Relaxed structures: Ga2AlB3As6

In Ga2AlB3As6, one As atom in 24 (site 5 of 6) was replaced by P or Te. All runs used one cell of 48 atoms, in which the atoms and the lattice relaxed.

Ga2AlB3As6 (P1), relaxed in r2SCAN:
48
Lattice="-8.0432 5.505 -0.003 -6.3527 -1.8349 -7.2801 -1.6902 -7.3396 7.2768" pbc="T T T"
B -9.254 0 -6.239
As -8.059 -1.835 -6.008
Ga -12.183 1.835 -4.922
As -10.687 0 -4.736
Ga -7.189 -1.835 -3.668
As -5.754 -3.67 -3.111
As -5.754 0 -3.111
Al -10.265 -3.67 -2.367
Al -10.265 0 -2.367
Al -10.265 3.67 -2.367
As -8.852 -5.505 -1.925
As -8.852 -1.835 -1.925
As -8.852 1.835 -1.925
B -5.223 -3.67 -1.051
B -13.266 -1.835 -1.054
B -5.223 0 -1.051
As -12.104 -3.67 -0.76
As -4.061 -1.835 -0.757
As -12.104 0 -0.76
As -4.061 1.835 -0.757
B -8.074 -5.505 -0.025
B -8.074 -1.835 -0.025
B -0.031 0 -0.022
B -8.074 1.835 -0.025
As -6.931 -7.34 0.205
As -6.931 -3.67 0.205
As -6.931 0 0.205
As -6.931 3.67 0.205
B -10.945 -3.669 1.037
B -2.902 -1.835 1.041
B -10.945 0 1.037
As -9.749 -5.504 1.269
As -9.749 -1.835 1.269
As -9.749 1.835 1.269
Ga -5.83 -7.34 2.358
Ga -5.83 -3.67 2.358
Ga -5.83 0 2.358
As -4.334 -5.505 2.544
As -12.378 -3.67 2.541
As -4.335 -1.835 2.544
Ga -8.879 -5.504 3.608
Ga -8.879 -1.835 3.609
Ga -8.879 1.835 3.609
As -7.444 -3.67 4.165
As -7.444 0 4.166
Al -3.912 -5.505 4.913
As -10.542 -1.835 5.352
B -6.913 -3.67 6.226

Ga2AlB3As6 (started in P1), relaxed in PBEsol (doubtful: it relaxed to a cell whose proportions differ from the given one's by over 8%):
{"group": "Cm", "cell": {"a": 16.029, "b": 3.649, "c": 7.454, "beta": 103.1}, "sites": [["Al", "2a", 0.1735, 0.5, 0.3251], ["As", "2a", 0.0778, 0, 0.2632], ["As", "2a", 0.0877, 0, 0.8272], ["As", "2a", 0.2315, 0.5, 0.6522], ["As", "2a", 0.2641, 0.5, 0.1025], ["As", "2a", 0.4018, 0, 0.425], ["As", "2a", 0.4283, 0, 0.9712], ["B", "2a", 0.0018, 0, 0.0027], ["B", "2a", 0.1645, 0.5, 0.8588], ["B", "2a", 0.3399, 0, 0.142], ["Ga", "2a", 0.0002, 0, 0.5048], ["Ga", "2a", 0.3281, 0, 0.6751]]}

P substituting for As (site 5 of 6) in Ga2AlB3As6 (P1), 1 in 24, relaxed in r2SCAN:
48
Lattice="-8.0355 5.4973 -0.0034 -6.347 -1.8325 -7.2602 -1.6884 -7.3295 7.2565" pbc="T T T"
B -9.249 -0.006 -6.231
As -8.043 -1.822 -5.979
Ga -12.17 1.831 -4.911
As -10.679 -0.003 -4.729
Ga -7.141 -1.784 -3.642
Ga -7.142 1.781 -3.644
As -5.748 -3.654 -3.107
P -5.749 0 -3.085
Al -10.249 -3.661 -2.364
Al -10.256 -0.002 -2.364
Al -10.244 3.657 -2.364
As -8.84 -5.495 -1.916
As -8.833 -1.828 -1.927
As -8.831 1.824 -1.927
B -5.219 -3.666 -1.051
B -5.239 -0.001 -1.12
B -13.252 -1.832 -1.041
As -12.089 -3.666 -0.757
As -4.059 -1.833 -0.772
As -12.095 -0.001 -0.761
As -4.064 1.832 -0.775
B -8.064 -5.497 -0.019
B -8.067 -1.832 -0.026
B -0.028 0.001 -0.016
B -8.067 1.828 -0.026
As -6.927 -7.331 0.22
As -6.925 -3.663 0.205
As -6.924 -0.003 0.188
As -6.925 3.664 0.203
B -10.936 -3.659 1.043
B -2.898 -1.821 1.036
B -10.944 -0.007 1.036
As -9.738 -5.505 1.275
As -9.739 -1.83 1.27
As -9.747 1.832 1.264
Ga -5.828 0 2.341
Ga -5.871 -7.329 2.405
Ga -5.824 -3.662 2.35
As -4.346 -5.505 2.539
As -12.38 -3.655 2.536
As -4.331 -1.83 2.532
Ga -8.872 -1.839 3.601
Ga -8.871 1.841 3.597
As -7.438 -3.676 4.15
As -7.441 0.001 4.154
Al -3.905 -5.493 4.897
As -10.532 -1.831 5.341
B -6.906 -3.665 6.204

Te substituting for As (site 5 of 6) in Ga2AlB3As6 (P1), 1 in 24, relaxed in r2SCAN:
48
Lattice="-8.0366 5.5222 -0.0006 -6.353 -1.8519 -7.3497 -1.6827 -7.3506 7.3259" pbc="T T T"
B -9.244 0.002 -6.283
As -8.071 -1.859 -6.097
Ga -12.186 1.832 -4.981
As -10.676 -0.001 -4.774
Ga -7.306 -2.007 -3.75
Te -5.734 -0.002 -3.17
As -5.734 -3.702 -3.133
Al -10.274 -3.693 -2.396
Al -10.272 -0.003 -2.394
Al -10.276 3.688 -2.378
As -8.85 -5.526 -1.958
As -8.867 -1.846 -1.926
As -8.87 1.838 -1.914
B -5.223 -3.683 -1.06
B -13.256 -1.84 -1.097
B -5.177 0.002 -0.888
As -12.103 -3.683 -0.778
As -12.095 0.004 -0.766
As -4.054 -1.853 -0.729
As -4.045 1.849 -0.722
B -8.066 -5.517 -0.056
B -8.061 -1.847 -0.03
B -0.032 -0.012 -0.035
B -8.061 1.849 -0.021
As -6.94 -7.364 0.135
As -6.929 -3.685 0.192
As -6.939 0.001 0.244
As -6.929 3.681 0.205
B -10.926 -3.681 1.013
B -10.913 0.015 1.035
B -2.892 -1.857 1.053
As -9.745 -5.51 1.228
As -9.736 -1.836 1.268
As -9.729 1.843 1.277
Ga -5.687 -7.357 2.171
Ga -5.829 -3.675 2.356
Ga -5.814 0.004 2.392
As -12.336 -3.705 2.548
As -4.298 -5.492 2.558
As -4.322 -1.842 2.569
Ga -8.993 -5.342 3.585
Ga -8.858 -1.82 3.621
Ga -8.866 1.838 3.634
As -7.412 -3.654 4.205
As -7.422 0.011 4.199
Al -3.906 -5.524 4.954
As -10.522 -1.84 5.381
B -6.905 -3.671 6.279

Te substituting for As (site 5 of 6) in Ga2AlB3As6 (P1), 1 in 24, relaxed in PBEsol (doubtful: it relaxed to a cell whose proportions differ from the given one's by over 8%):
48
Lattice="-8.0139 5.4792 0.0025 -6.333 -1.8385 -7.3319 -1.6836 -7.2974 7.3134" pbc="T T T"
B -9.205 -0.001 -6.28
As -8.044 -1.845 -6.098
Ga -12.151 1.817 -4.963
As -10.626 -0.004 -4.774
Ga -7.293 -1.989 -3.743
As -5.706 -3.671 -3.107
Te -5.701 0.002 -3.148
Al -10.268 -3.67 -2.387
Al -10.27 -0.01 -2.39
Al -10.269 3.654 -2.37
As -8.825 -5.492 -1.945
As -8.843 -1.836 -1.909
As -8.845 1.814 -1.9
B -13.223 -1.827 -1.074
B -5.213 -3.654 -1.039
B -5.171 0.002 -0.881
As -12.086 -3.655 -0.758
As -4.057 -1.839 -0.713
As -12.077 0.001 -0.746
As -4.05 1.835 -0.709
B -8.043 -5.479 -0.051
B -8.038 -1.834 -0.023
B -8.036 1.83 -0.017
B -8.044 5.467 -0.032
As -6.931 -7.312 0.138
As -6.918 -3.659 0.197
As -6.928 -0.002 0.247
As -6.916 3.651 0.207
B -10.887 -3.654 1.005
B -2.872 -1.84 1.04
B -10.874 0.011 1.025
As -9.719 -5.472 1.215
As -9.71 -1.827 1.256
As -9.7 1.828 1.266
Ga -5.669 -7.306 2.171
Ga -5.814 -3.65 2.358
Ga -5.797 0 2.393
As -4.266 -5.449 2.546
As -12.28 -3.687 2.54
As -4.289 -1.831 2.554
Ga -8.98 -5.297 3.578
Ga -8.841 -1.805 3.611
Ga -8.848 1.827 3.623
As -7.383 -3.627 4.217
As -7.393 0.013 4.209
Al -3.924 -5.49 4.945
As -10.495 -1.834 5.381
B -6.894 -3.645 6.286
